Relaxed structures: TaWN2

Films of TaWN2 with (11-20) faces were cut to different thicknesses. Each has the bulk's composition, and bare surfaces. The in-plane lattice was held at the bulk's, and all atoms relaxed.

The (11-20) surface of TaWN2 (P3m1), 6.1 Å film, relaxed in PBEsol (VASP):
16
Lattice="6.1641 0 0 0 5.2492 0 0 0 17.5423" pbc="T T F"
N 4.041 0.796 6.302
N 0.788 4.509 6.461
Ta 2.775 4.569 6.594
W 5.862 0.787 6.93
N 3.922 3.344 7.629
N 1.102 1.947 8.005
Ta 3.054 1.562 8.116
W 5.949 3.483 8.064
Ta 3.054 4.187 9.427
W 5.949 0.858 9.479
N 1.102 4.572 9.537
N 3.922 0.719 9.913
W 5.862 3.411 10.612
Ta 2.775 1.945 10.948
N 0.788 1.884 11.082
N 4.041 3.421 11.24

The (11-20) surface of TaWN2 (P3m1), 7.6 Å film, relaxed in PBEsol (VASP):
20
Lattice="6.1641 0 0 0 5.2492 0 0 0 19.0564" pbc="T T F"
N 4.16 0.893 6.212
Ta 2.856 4.662 6.463
N 0.88 4.372 6.562
W 5.946 0.711 6.868
N 3.791 3.526 7.722
Ta 3.048 1.618 7.986
N 0.989 1.891 8.079
W 5.871 3.508 8.072
N 3.929 0.694 9.528
W 5.947 0.913 9.528
Ta 2.89 4.192 9.528
N 0.882 4.33 9.528
N 0.989 1.891 10.977
W 5.871 3.508 10.984
Ta 3.048 1.618 11.071
N 3.791 3.526 11.334
W 5.946 0.711 12.189
N 0.88 4.372 12.495
Ta 2.856 4.662 12.593
N 4.16 0.893 12.844
